Relaxed structures: Nb3V3S8

Biaxial strain was applied to Nb3V3S8 in the (100) plane. Positive strain is tensile. Indices refer to the conventional cell of the ordered crystal (Pm). On the hexagonal axes of the simpler crystal in which V and Nb aren't told apart, (100) is of the type {10-10}. The atoms and the rest of the lattice relaxed, so that the only stress is the imposed one.

Nb3V3S8 (Pm), -1.2% biaxial strain in the (100) plane, relaxed in PBEsol (GPAW):
{"group": "Pm", "cell": {"a": 9.168, "b": 3.236, "c": 9.302, "beta": 119.27}, "sites": [["Nb", "1a", 0.1203, 0, 0.6265], ["Nb", "1b", 0.4858, 0.5, 0.1174], ["Nb", "1b", 0.6286, 0.5, 0.5145], ["S", "1a", 0.0536, 0, 0.3402], ["S", "1a", 0.2844, 0, 0.9383], ["S", "1a", 0.6469, 0, 0.7149], ["S", "1a", 0.6753, 0, 0.3338], ["S", "1b", 0.3385, 0.5, 0.2952], ["S", "1b", 0.3449, 0.5, 0.6707], ["S", "1b", 0.7109, 0.5, 0.0518], ["S", "1b", 0.939, 0.5, 0.6476], ["V", "1a", 0.3712, 0, 0.4907], ["V", "1a", 0.5142, 0, 0.8875], ["V", "1b", 0.8865, 0.5, 0.3709]]}

Nb3V3S8 (Pm), +1.2% biaxial strain in the (100) plane, relaxed in PBEsol (GPAW):
{"group": "Pm", "cell": {"a": 9.218, "b": 3.314, "c": 9.25, "beta": 118.88}, "sites": [["Nb", "1a", 0.4931, 0, 0.1189], ["Nb", "1b", 0.1139, 0.5, 0.6316], ["Nb", "1b", 0.3683, 0.5, 0.4896], ["S", "1a", 0.3405, 0, 0.6786], ["S", "1a", 0.3498, 0, 0.292], ["S", "1a", 0.7125, 0, 0.046], ["S", "1a", 0.9307, 0, 0.6463], ["S", "1b", 0.0442, 0.5, 0.3419], ["S", "1b", 0.2942, 0.5, 0.9445], ["S", "1b", 0.6544, 0.5, 0.7034], ["S", "1b", 0.6732, 0.5, 0.3398], ["V", "1a", 0.6276, 0, 0.5107], ["V", "1a", 0.8803, 0, 0.3719], ["V", "1b", 0.5174, 0.5, 0.8848]]}

Nb3V3S8 (Pm), +2.4% biaxial strain in the (100) plane, relaxed in PBEsol (GPAW):
{"group": "Pm", "cell": {"a": 9.184, "b": 3.354, "c": 9.214, "beta": 117.81}, "sites": [["Nb", "1a", 0.4931, 0, 0.1185], ["Nb", "1b", 0.1142, 0.5, 0.6335], ["Nb", "1b", 0.3679, 0.5, 0.4913], ["S", "1a", 0.3398, 0, 0.68], ["S", "1a", 0.3518, 0, 0.2957], ["S", "1a", 0.7112, 0, 0.0411], ["S", "1a", 0.9302, 0, 0.6461], ["S", "1b", 0.0448, 0.5, 0.3442], ["S", "1b", 0.2957, 0.5, 0.9477], ["S", "1b", 0.6518, 0.5, 0.6992], ["S", "1b", 0.6733, 0.5, 0.3376], ["V", "1a", 0.6281, 0, 0.5085], ["V", "1a", 0.8805, 0, 0.373], ["V", "1b", 0.5176, 0.5, 0.8835]]}

Nb3V3S8 (Pm), +2.4% biaxial strain in the (100) plane, other dimensions held, relaxed in PBEsol (GPAW):
{"group": "Pm", "cell": {"a": 9.315, "b": 3.354, "c": 9.348, "beta": 118.79}, "sites": [["Nb", "1a", 0.4931, 0, 0.1194], ["Nb", "1b", 0.1148, 0.5, 0.6324], ["Nb", "1b", 0.3683, 0.5, 0.4901], ["S", "1a", 0.3397, 0, 0.6777], ["S", "1a", 0.3535, 0, 0.2961], ["S", "1a", 0.7075, 0, 0.0434], ["S", "1a", 0.9319, 0, 0.6441], ["S", "1b", 0.0438, 0.5, 0.3455], ["S", "1b", 0.2976, 0.5, 0.9456], ["S", "1b", 0.6517, 0.5, 0.6993], ["S", "1b", 0.6733, 0.5, 0.3392], ["V", "1a", 0.6282, 0, 0.5102], ["V", "1a", 0.8805, 0, 0.373], ["V", "1b", 0.516, 0.5, 0.8838]]}
